Relaxed structures: As4Te5

Hydrostatic pressure was applied to As4Te5. The atoms and the lattice relaxed at each pressure.

As4Te5 (P21/m), relaxed in rev-vdW-DF2 (VASP):
{"group": "P2_1/m", "cell": {"a": 7.949, "b": 8.674, "c": 8.557, "beta": 102.54}, "sites": [["As", "2e", 0.0186, 0.75, 0.4971], ["As", "2e", 0.3025, 0.25, 0.5157], ["As", "4f", 0.2376, 0.5168, 0.9103], ["Te", "2e", 0.2904, 0.25, 0.0726], ["Te", "4f", 0.0675, 0.5273, 0.2819], ["Te", "4f", 0.4231, 0.0035, 0.6884]]}

As4Te5 (P21/m), at 0.5 GPa, relaxed in HSE06+D3 (VASP):
{"group": "P2_1/m", "cell": {"a": 7.895, "b": 8.671, "c": 8.603, "beta": 101.89}, "sites": [["As", "2e", 0.0248, 0.75, 0.4741], ["As", "2e", 0.288, 0.25, 0.5152], ["As", "4f", 0.2436, 0.508, 0.9047], ["Te", "2e", 0.2972, 0.25, 0.0651], ["Te", "4f", 0.0591, 0.5264, 0.2758], ["Te", "4f", 0.4186, 0.013, 0.6823]]}

As4Te5 (P21/m), at 0.5 GPa, relaxed in rev-vdW-DF2 (VASP):
{"group": "P2_1/m", "cell": {"a": 7.875, "b": 8.56, "c": 8.518, "beta": 102.36}, "sites": [["As", "2e", 0.0205, 0.75, 0.4956], ["As", "2e", 0.3025, 0.25, 0.5148], ["As", "4f", 0.24, 0.5223, 0.9114], ["Te", "2e", 0.2967, 0.25, 0.0709], ["Te", "4f", 0.0684, 0.5251, 0.2785], ["Te", "4f", 0.4247, 0.5003, 0.6864]]}

As4Te5 (P21/m), at 0.5 GPa, relaxed in r2SCAN+D3(BJ) (VASP):
{"group": "P2_1/m", "cell": {"a": 7.899, "b": 8.638, "c": 8.612, "beta": 102.06}, "sites": [["As", "2e", 0.0215, 0.75, 0.4812], ["As", "2e", 0.294, 0.25, 0.517], ["As", "4f", 0.242, 0.5117, 0.9054], ["Te", "2e", 0.2959, 0.25, 0.0662], ["Te", "4f", 0.0617, 0.5266, 0.2771], ["Te", "4f", 0.4213, 0.0091, 0.6847]]}

As4Te5 (P21/m), at 1 GPa, relaxed in HSE06+D3 (VASP):
{"group": "P2_1/m", "cell": {"a": 7.812, "b": 8.563, "c": 8.543, "beta": 101.77}, "sites": [["As", "2e", 0.0257, 0.75, 0.4759], ["As", "2e", 0.29, 0.25, 0.5142], ["As", "4f", 0.2444, 0.5122, 0.906], ["Te", "2e", 0.299, 0.25, 0.0657], ["Te", "4f", 0.0611, 0.5249, 0.2746], ["Te", "4f", 0.4212, 0.0098, 0.6819]]}

As4Te5 (P21/m), at 1 GPa, relaxed in rev-vdW-DF2 (VASP):
{"group": "P2_1/m", "cell": {"a": 7.817, "b": 8.472, "c": 8.473, "beta": 102.26}, "sites": [["As", "2e", 0.022, 0.75, 0.4945], ["As", "2e", 0.3027, 0.25, 0.5147], ["As", "4f", 0.2411, 0.5274, 0.913], ["Te", "2e", 0.3015, 0.25, 0.0694], ["Te", "4f", 0.0694, 0.5233, 0.2759], ["Te", "4f", 0.4254, 0.5038, 0.6853]]}

As4Te5 (P21/m), at 1 GPa, relaxed in r2SCAN+D3(BJ) (VASP):
{"group": "P2_1/m", "cell": {"a": 7.837, "b": 8.545, "c": 8.56, "beta": 102.03}, "sites": [["As", "2e", 0.0217, 0.75, 0.4839], ["As", "2e", 0.296, 0.25, 0.5165], ["As", "4f", 0.2421, 0.5154, 0.9065], ["Te", "2e", 0.2966, 0.25, 0.0667], ["Te", "4f", 0.0634, 0.5257, 0.2766], ["Te", "4f", 0.4231, 0.0062, 0.6848]]}

As4Te5 (P21/m), at 1.5 GPa, relaxed in HSE06+D3 (VASP):
{"group": "P2_1/m", "cell": {"a": 7.75, "b": 8.47, "c": 8.493, "beta": 101.69}, "sites": [["As", "2e", 0.0264, 0.75, 0.4777], ["As", "2e", 0.2914, 0.25, 0.5132], ["As", "4f", 0.2448, 0.5158, 0.907], ["Te", "2e", 0.3005, 0.25, 0.0658], ["Te", "4f", 0.0628, 0.5238, 0.2736], ["Te", "4f", 0.423, 0.007, 0.6816]]}

As4Te5 (P21/m), at 1.5 GPa, relaxed in rev-vdW-DF2 (VASP):
{"group": "P2_1/m", "cell": {"a": 7.766, "b": 8.398, "c": 8.424, "beta": 102.21}, "sites": [["As", "2e", 0.0236, 0.75, 0.493], ["As", "2e", 0.3024, 0.25, 0.515], ["As", "4f", 0.2418, 0.5327, 0.9149], ["Te", "2e", 0.3057, 0.25, 0.0678], ["Te", "4f", 0.0707, 0.5213, 0.2734], ["Te", "4f", 0.4256, 0.5071, 0.6845]]}

As4Te5 (P21/m), at 1.5 GPa, relaxed in r2SCAN+D3(BJ) (VASP):
{"group": "P2_1/m", "cell": {"a": 7.785, "b": 8.47, "c": 8.512, "beta": 102.0}, "sites": [["As", "2e", 0.0223, 0.75, 0.4855], ["As", "2e", 0.2971, 0.25, 0.5161], ["As", "4f", 0.2425, 0.5187, 0.9077], ["Te", "2e", 0.2985, 0.25, 0.0669], ["Te", "4f", 0.0648, 0.5248, 0.2756], ["Te", "4f", 0.4244, 0.0037, 0.6846]]}

As4Te5 (P21/m), at 2 GPa, relaxed in HSE06+D3 (VASP):
{"group": "P2_1/m", "cell": {"a": 7.695, "b": 8.387, "c": 8.456, "beta": 101.64}, "sites": [["As", "2e", 0.0274, 0.75, 0.4789], ["As", "2e", 0.2921, 0.25, 0.5123], ["As", "4f", 0.2454, 0.5192, 0.9079], ["Te", "2e", 0.3017, 0.25, 0.0657], ["Te", "4f", 0.0643, 0.5227, 0.2726], ["Te", "4f", 0.4242, 0.0044, 0.6812]]}

As4Te5 (P21/m), at 2 GPa, relaxed in rev-vdW-DF2 (VASP):
{"group": "P2_1/m", "cell": {"a": 7.663, "b": 8.251, "c": 8.206, "beta": 102.15}, "sites": [["As", "2e", 0.0217, 0.75, 0.4755], ["As", "2e", 0.307, 0.25, 0.5324], ["As", "4f", 0.2406, 0.5657, 0.9286], ["Te", "2e", 0.3176, 0.25, 0.0428], ["Te", "4f", 0.0742, 0.5097, 0.2632], ["Te", "4f", 0.4261, 0.5242, 0.6876]]}

As4Te5 (P21/m), at 2 GPa, relaxed in r2SCAN+D3(BJ) (VASP):
{"group": "P2_1/m", "cell": {"a": 7.74, "b": 8.402, "c": 8.47, "beta": 101.97}, "sites": [["As", "2e", 0.0228, 0.75, 0.4868], ["As", "2e", 0.298, 0.25, 0.5157], ["As", "4f", 0.2428, 0.5217, 0.9087], ["Te", "2e", 0.2999, 0.25, 0.0669], ["Te", "4f", 0.066, 0.524, 0.2747], ["Te", "4f", 0.4253, 0.0015, 0.6844]]}
